Relaxed structures: GaB4P4Sb

One point defect at a time was put into GaB4P4Sb: B vacancy (site 2 of 4); B vacancy (site 3 of 4). The perfect cell has 50 atoms. Its lattice was held, and the atoms relaxed.

GaB4P4Sb (Imm2), relaxed in PBEsol:
{"group": "Imm2", "cell": {"a": 3.395, "b": 3.398, "c": 24.636}, "sites": [["B", "2a", 0, 0, 0.1987], ["B", "2a", 0, 0, 0.4007], ["B", "2a", 0, 0, 0.61], ["B", "2a", 0, 0, 0.7861], ["Ga", "2a", 0, 0, 0.0048], ["P", "2b", 0, 0.5, 0.0663], ["P", "2b", 0, 0.5, 0.2432], ["P", "2b", 0, 0.5, 0.4427], ["P", "2b", 0, 0.5, 0.6544], ["Sb", "2b", 0, 0.5, 0.8431]]}

A neutral B vacancy (site 2 of 4) in GaB4P4Sb (Imm2), 50-atom cell, relaxed in r2SCAN:
49
Lattice="-3.4119 -6.8296 0 6.8238 -3.4148 0 -1.706 5.1222 12.3689" pbc="T T T"
Ga -0.009 -6.853 0.145
Ga 3.408 -6.829 0.111
Ga 0 -3.415 0.126
Ga 3.415 -3.415 0.111
Ga 0.009 0.023 0.145
P 1.709 -6.84 1.626
P -1.714 -3.415 1.621
P 1.714 -3.414 1.621
P 5.115 -3.404 1.626
P -1.706 -6.83 1.656
B -1.72 -5.108 2.727
B 1.706 -5.127 2.697
B -1.706 -1.703 2.697
B 1.72 -1.722 2.727
B 5.118 -1.707 2.725
P -3.431 -5.123 3.845
P 0.001 -5.114 3.806
P 3.412 -5.122 3.799
P -0.001 -1.716 3.806
P 3.431 -1.706 3.845
B 0.021 -6.787 4.916
B 3.381 -6.8 4.916
B 0 -3.415 4.914
B 3.442 -3.445 4.916
B -0.021 -0.043 4.916
P -1.732 -3.457 6.01
P 1.732 -3.373 6.01
P 1.706 0 5.999
P 1.693 -6.715 6.051
P -1.693 -0.114 6.051
B -1.85 -5.147 7.054
B 1.671 -5.032 7.067
B -1.671 -1.797 7.067
B 1.85 -1.682 7.054
Sb -0.086 -5.115 8.483
Sb -3.412 -1.707 8.483
Sb 0.086 -1.714 8.483
Sb 3.676 -1.701 8.475
Sb -0.264 1.701 8.475
B 0 -3.415 9.926
B -3.379 -0.001 9.93
B -0.004 -0.003 9.927
B 3.416 0.003 9.927
B -0.033 3.415 9.93
P -1.722 -3.411 10.942
P 1.722 -3.419 10.942
P 1.706 0 10.939
P -1.695 -0.026 10.979
P -1.717 3.441 10.979

A neutral B vacancy (site 2 of 4) in GaB4P4Sb (Imm2), 50-atom cell, relaxed in PBEsol:
49
Lattice="-3.3984 -6.7909 0 6.7967 -3.3955 0 -1.6992 5.0932 12.3182" pbc="T T T"
Ga -0.009 -6.813 0.146
Ga 3.395 -6.791 0.112
Ga 0 -3.395 0.127
Ga 3.402 -3.396 0.112
Ga 0.009 0.022 0.146
P 1.702 -6.801 1.635
P -1.708 -3.396 1.63
P 1.708 -3.395 1.63
P 5.094 -3.385 1.635
P -1.699 -6.791 1.666
B -1.714 -5.079 2.725
B 1.699 -5.098 2.695
B -1.699 -1.693 2.695
B 1.714 -1.712 2.725
B 5.098 -1.698 2.723
P -3.416 -5.094 3.835
P 0.002 -5.086 3.796
P 3.398 -5.093 3.791
P -0.002 -1.705 3.796
P 3.416 -1.697 3.835
B 0.021 -6.753 4.897
B 3.369 -6.764 4.899
B 0 -3.395 4.896
B 3.428 -3.423 4.899
B -0.021 -0.037 4.897
P 1.686 -6.693 6.032
P -1.723 -3.436 5.981
P 1.723 -3.355 5.981
P -1.686 -0.098 6.032
P 1.699 0 5.969
B -1.841 -5.118 7.017
B 1.663 -5.007 7.035
B -1.663 -1.784 7.035
B 1.841 -1.673 7.017
Sb -0.089 -5.088 8.442
Sb -3.398 -1.698 8.443
Sb 0.089 -1.703 8.442
Sb 3.661 -1.692 8.42
Sb -0.262 1.692 8.42
B 0 -3.395 9.884
B -3.368 0.003 9.884
B -0.003 0 9.881
B 3.401 0 9.881
B -0.031 3.393 9.884
P -1.716 -3.391 10.884
P 1.716 -3.4 10.884
P -1.688 -0.024 10.92
P 1.699 0 10.882
P -1.711 3.419 10.92

A neutral B vacancy (site 3 of 4) in GaB4P4Sb (Imm2), 50-atom cell, relaxed in r2SCAN:
49
Lattice="-3.4119 -6.8296 0 6.8238 -3.4148 0 -1.706 5.1222 12.3689" pbc="T T T"
Ga 0 -6.83 0.128
Ga 3.393 -6.826 0.144
Ga 0.007 -3.424 0.136
Ga 3.405 -3.406 0.136
Ga 0.019 -0.004 0.144
P -1.71 -3.42 1.634
P 5.121 -3.41 1.634
P -1.685 -6.828 1.663
P 1.685 -6.831 1.663
P 1.706 -3.415 1.652
B -1.688 -5.116 2.744
B 1.689 -5.119 2.747
B -1.706 -1.707 2.711
B 1.723 -1.71 2.747
B 5.1 -1.713 2.744
P 3.417 -5.156 3.822
P -3.412 -5.122 3.822
P -0.005 -1.674 3.822
P -0.001 -5.033 3.875
P 3.413 -1.796 3.875
B 3.4 -3.468 4.893
B -3.364 -3.428 4.915
B 0.012 -3.362 4.893
B -0.048 0.014 4.915
P 1.811 -6.832 5.985
P -1.674 -3.409 6.008
P 1.706 -3.415 6.005
P -1.738 -0.005 6.008
P 1.601 0.003 5.985
B -1.708 -5.136 7.042
B 1.705 -5.138 7.045
B 1.707 -1.691 7.045
B 5.12 -1.693 7.042
B -1.706 -1.707 7.077
Sb -0.001 -5.14 8.461
Sb -3.417 -1.7 8.479
Sb 0.005 -1.715 8.479
Sb 3.413 -1.689 8.461
Sb 0 1.707 8.467
B -0.001 -3.432 9.913
B 3.413 -3.398 9.913
B 0.006 -0.003 9.913
B 3.412 0 9.925
B -0.006 3.418 9.913
P -1.708 -3.415 10.945
P -1.704 0 10.945
P 1.706 -3.415 10.956
P 1.704 0.003 10.958
P -1.704 3.412 10.958

A neutral B vacancy (site 3 of 4) in GaB4P4Sb (Imm2), 50-atom cell, relaxed in PBEsol:
49
Lattice="-3.3984 -6.7909 0 6.7967 -3.3955 0 -1.6992 5.0932 12.3182" pbc="T T T"
Ga 0 -6.791 0.129
Ga 3.382 -6.787 0.148
Ga 0.01 -3.406 0.142
Ga 3.388 -3.385 0.142
Ga 0.017 -0.004 0.148
P -1.701 -3.404 1.646
P 5.099 -3.387 1.646
P -1.679 -6.791 1.673
P 1.679 -6.791 1.673
P 1.699 -3.395 1.671
B -1.68 -5.091 2.744
B 1.681 -5.093 2.748
B -1.699 -1.698 2.707
B 1.717 -1.698 2.748
B 5.079 -1.7 2.744
P -3.398 -5.093 3.811
P 3.404 -5.126 3.811
P -0.006 -1.664 3.811
P -0.001 -5.024 3.88
P 3.399 -1.767 3.88
B -3.35 -3.409 4.894
B 3.386 -3.448 4.876
B 0.012 -3.343 4.876
B -0.048 0.014 4.894
P 1.785 -6.793 5.938
P 1.613 0.002 5.938
P -1.668 -3.39 5.979
P 1.699 -3.395 5.976
P -1.731 -0.005 5.979
B -1.699 -5.109 7
B 1.696 -5.111 7.003
B -1.699 -1.698 7.039
B 1.702 -1.68 7.003
B 5.097 -1.682 7
Sb -0.002 -5.111 8.418
Sb -3.407 -1.691 8.434
Sb 0.008 -1.705 8.434
Sb 3.4 -1.68 8.418
Sb 0 1.698 8.418
B 0 -3.413 9.87
B 3.399 -3.378 9.87
B 0.007 -0.002 9.869
B 3.398 0 9.884
B -0.007 3.397 9.869
P -1.702 -3.396 10.887
P 1.699 -3.395 10.9
P -1.696 0.001 10.887
P 1.696 0.004 10.903
P -1.696 3.391 10.903
